Relaxed structures: Nb2CuSi2

Films of Nb2CuSi2 were cut with (010) or (100) faces. Each has the bulk's composition, and bare surfaces. Indices refer to the conventional cell of the ordered crystal (Immm). The in-plane lattice was held at the bulk's, and all atoms relaxed.

The (010) surface of Nb2CuSi2 (Immm), 12.9 Å film, relaxed in r2SCAN:
25
Lattice="3.6926 0 0 0 7.6227 0 0 0 25.681" pbc="T T F"
Si 0 0 6.554
Cu 0 3.811 7.723
Nb 1.846 1.512 7.774
Nb 1.846 6.111 7.774
Si 0 0 8.88
Si 1.846 3.811 9.016
Cu 1.846 0 10.277
Nb 0 2.282 10.259
Nb 0 5.341 10.259
Si 1.846 3.811 11.438
Si 0 0 11.659
Nb 1.846 1.527 12.841
Cu 0 3.811 12.841
Nb 1.846 6.096 12.841
Si 0 0 14.022
Si 1.846 3.811 14.243
Cu 1.846 0 15.404
Nb 0 2.282 15.422
Nb 0 5.341 15.422
Si 1.846 3.811 16.665
Si 0 0 16.802
Nb 1.846 1.512 17.907
Nb 1.846 6.111 17.907
Cu 0 3.811 17.958
Si 0 0 19.127

The (010) surface of Nb2CuSi2 (Immm), 12.9 Å film, relaxed in PBEsol:
25
Lattice="3.6687 0 0 0 7.5773 0 0 0 25.681" pbc="T T F"
Si 0 0 6.551
Cu 0 3.789 7.716
Nb 1.834 1.511 7.775
Nb 1.834 6.067 7.775
Si 0 0 8.874
Si 1.834 3.789 9.026
Cu 1.834 0 10.275
Nb 0 2.265 10.261
Nb 0 5.312 10.261
Si 1.834 3.789 11.435
Si 0 0 11.663
Nb 1.834 1.522 12.841
Cu 0 3.789 12.841
Nb 1.834 6.055 12.841
Si 0 0 14.018
Si 1.834 3.789 14.246
Cu 1.834 0 15.406
Nb 0 2.265 15.42
Nb 0 5.312 15.42
Si 1.834 3.789 16.655
Si 0 0 16.808
Nb 1.834 1.511 17.906
Nb 1.834 6.067 17.906
Cu 0 3.789 17.965
Si 0 0 19.13

The (100) surface of Nb2CuSi2 (Immm), 12.8 Å film, relaxed in r2SCAN:
35
Lattice="7.6227 0 0 0 5.153 0 0 0 24.006" pbc="T T F"
Cu 0 0 6.413
Si 3.811 1.261 6.372
Si 3.811 3.892 6.372
Nb 1.556 2.577 6.694
Nb 6.067 2.577 6.694
Nb 2.318 0 8.277
Nb 5.304 0 8.277
Si 0 1.353 8.286
Cu 3.811 2.577 8.325
Si 0 3.8 8.286
Cu 0 0 10.14
Si 3.811 1.191 10.157
Nb 1.505 2.577 10.154
Nb 6.118 2.577 10.154
Si 3.811 3.962 10.157
Nb 2.282 0 12.003
Nb 5.34 0 12.003
Si 0 1.379 12.003
Cu 3.811 2.577 12.003
Si 0 3.774 12.003
Si 3.811 1.191 13.849
Si 3.811 3.962 13.849
Cu 0 0 13.866
Nb 1.505 2.577 13.852
Nb 6.118 2.577 13.852
Nb 2.318 0 15.729
Nb 5.304 0 15.729
Si 0 1.353 15.72
Cu 3.811 2.577 15.681
Si 0 3.8 15.72
Nb 1.556 2.577 17.312
Nb 6.067 2.577 17.312
Cu 0 0 17.593
Si 3.811 1.261 17.634
Si 3.811 3.892 17.634

The (100) surface of Nb2CuSi2 (Immm), 12.8 Å film, relaxed in PBEsol:
35
Lattice="7.5773 0 0 0 5.1526 0 0 0 24.006" pbc="T T F"
Cu 0 0 6.443
Si 3.789 1.253 6.405
Si 3.789 3.9 6.405
Nb 1.548 2.576 6.731
Nb 6.03 2.576 6.731
Nb 2.303 0 8.297
Nb 5.275 0 8.297
Si 0 1.355 8.312
Cu 3.789 2.576 8.344
Si 0 3.798 8.312
Cu 0 0 10.155
Si 3.789 1.186 10.167
Nb 1.502 2.576 10.16
Nb 6.075 2.576 10.16
Si 3.789 3.967 10.167
Nb 2.265 0 12.003
Nb 5.312 0 12.003
Si 0 1.386 12.003
Cu 3.789 2.576 12.003
Si 0 3.767 12.003
Si 3.789 1.186 13.839
Nb 1.502 2.576 13.846
Nb 6.075 2.576 13.846
Si 3.789 3.967 13.839
Cu 0 0 13.851
Nb 2.303 0 15.709
Nb 5.275 0 15.709
Si 0 1.355 15.694
Cu 3.789 2.576 15.662
Si 0 3.798 15.694
Nb 1.548 2.576 17.275
Nb 6.03 2.576 17.275
Cu 0 0 17.563
Si 3.789 1.253 17.601
Si 3.789 3.9 17.601
